Relaxed structures: CuHg2BS4

In CuHg2BS4, a fraction x of the Hg atoms was replaced by Zn. Every composition used one cell of 8 atoms with 2 of these sites, and the atoms and the lattice relaxed.

CuHg2BS4 (I-4), relaxed in HSE06 (our DFT code):
{"group": "I-4", "cell": {"a": 5.459, "c": 10.367}, "sites": [["B", "2c", 0, 0.5, 0.25], ["Cu", "2a", 0, 0, 0], ["Hg", "2b", 0, 0, 0.5], ["Hg", "2d", 0, 0.5, 0.75], ["S", "8g", 0.1826, 0.2821, 0.1379]]}

CuHg2BS4 (I-4), relaxed in vdW-DF-cx+U (VASP):
{"group": "I-4", "cell": {"a": 5.465, "c": 10.223}, "sites": [["B", "2c", 0, 0.5, 0.25], ["Cu", "2a", 0, 0, 0], ["Hg", "2b", 0, 0, 0.5], ["Hg", "2d", 0, 0.5, 0.75], ["S", "8g", 0.1782, 0.2795, 0.1361]]}

CuHg2BS4 (I-4), relaxed in BEEF-vdW (VASP):
{"group": "I-4", "cell": {"a": 5.599, "c": 10.326}, "sites": [["B", "2c", 0, 0.5, 0.25], ["Cu", "2a", 0, 0, 0], ["Hg", "2b", 0, 0, 0.5], ["Hg", "2d", 0, 0.5, 0.75], ["S", "8g", 0.1749, 0.2825, 0.1372]]}

CuHg2BS4 (I-4), relaxed in HSEsol (our DFT code):
{"group": "I-4", "cell": {"a": 5.401, "c": 10.243}, "sites": [["B", "2c", 0, 0.5, 0.25], ["Cu", "2a", 0, 0, 0], ["Hg", "2b", 0, 0, 0.5], ["Hg", "2d", 0, 0.5, 0.75], ["S", "8g", 0.1828, 0.2803, 0.1371]]}

CuHg2BS4 (I-4), relaxed in LDA (CP2K):
{"group": "I-4", "cell": {"a": 5.402, "c": 10.047}, "sites": [["B", "2c", 0, 0.5, 0.25], ["Cu", "2a", 0, 0, 0], ["Hg", "2b", 0, 0, 0.5], ["Hg", "2d", 0, 0.5, 0.75], ["S", "8g", 0.1791, 0.2779, 0.1355]]}

CuZnHgBS4 (I-4), relaxed in vdW-DF-cx+U (VASP):
{"group": "I-4", "cell": {"a": 5.358, "c": 9.752}, "sites": [["B", "2c", 0, 0.5, 0.25], ["Cu", "2a", 0, 0, 0], ["Hg", "2d", 0, 0.5, 0.75], ["S", "8g", 0.1999, 0.2988, 0.1269], ["Zn", "2b", 0, 0, 0.5]]}

CuZnHgBS4 (I-4), relaxed in BEEF-vdW (VASP):
{"group": "I-4", "cell": {"a": 5.482, "c": 9.927}, "sites": [["B", "2c", 0, 0.5, 0.25], ["Cu", "2a", 0, 0, 0], ["Hg", "2d", 0, 0.5, 0.75], ["S", "8g", 0.1951, 0.2991, 0.1293], ["Zn", "2b", 0, 0, 0.5]]}

CuZnHgBS4 (I-4), relaxed in HSEsol (our DFT code):
{"group": "I-4", "cell": {"a": 5.317, "c": 9.867}, "sites": [["B", "2c", 0, 0.5, 0.25], ["Cu", "2a", 0, 0, 0], ["Hg", "2d", 0, 0.5, 0.75], ["S", "8g", 0.1991, 0.2951, 0.1299], ["Zn", "2b", 0, 0, 0.5]]}

CuZnHgBS4 (I-4), relaxed in LDA (CP2K):
{"group": "I-4", "cell": {"a": 5.292, "c": 9.728}, "sites": [["B", "2c", 0, 0.5, 0.25], ["Cu", "2a", 0, 0, 0], ["Hg", "2d", 0, 0.5, 0.75], ["S", "8g", 0.1973, 0.2937, 0.1279], ["Zn", "2b", 0, 0, 0.5]]}

CuZn2BS4 (I-4), relaxed in PBEsol (our DFT code):
{"group": "I-4", "cell": {"a": 5.097, "c": 10.068}, "sites": [["B", "2c", 0, 0.5, 0.25], ["Cu", "2a", 0, 0, 0], ["S", "8g", 0.212, 0.2789, 0.1355], ["Zn", "2b", 0, 0, 0.5], ["Zn", "2d", 0, 0.5, 0.75]]}

CuZn2BS4 (I-4), relaxed in r2SCAN (our DFT code):
{"group": "I-4", "cell": {"a": 5.13, "c": 10.144}, "sites": [["B", "2c", 0, 0.5, 0.25], ["Cu", "2a", 0, 0, 0], ["S", "8g", 0.2128, 0.2799, 0.1359], ["Zn", "2b", 0, 0, 0.5], ["Zn", "2d", 0, 0.5, 0.75]]}

CuZn2BS4 (I-4), relaxed in vdW-DF-cx+U (VASP):
{"group": "I-4", "cell": {"a": 5.073, "c": 10.099}, "sites": [["B", "2c", 0, 0.5, 0.25], ["Cu", "2a", 0, 0, 0], ["S", "8g", 0.2176, 0.2801, 0.1356], ["Zn", "2b", 0, 0, 0.5], ["Zn", "2d", 0, 0.5, 0.75]]}

CuZn2BS4 (I-4), relaxed in HSEsol (our DFT code):
{"group": "I-4", "cell": {"a": 5.099, "c": 10.105}, "sites": [["B", "2c", 0, 0.5, 0.25], ["Cu", "2a", 0, 0, 0], ["S", "8g", 0.2126, 0.281, 0.1364], ["Zn", "2b", 0, 0, 0.5], ["Zn", "2d", 0, 0.5, 0.75]]}

CuZn2BS4 (I-4), relaxed in LDA (CP2K):
{"group": "I-4", "cell": {"a": 5.056, "c": 10.0}, "sites": [["B", "2c", 0, 0.5, 0.25], ["Cu", "2a", 0, 0, 0], ["S", "8g", 0.2127, 0.2783, 0.1353], ["Zn", "2b", 0, 0, 0.5], ["Zn", "2d", 0, 0.5, 0.75]]}
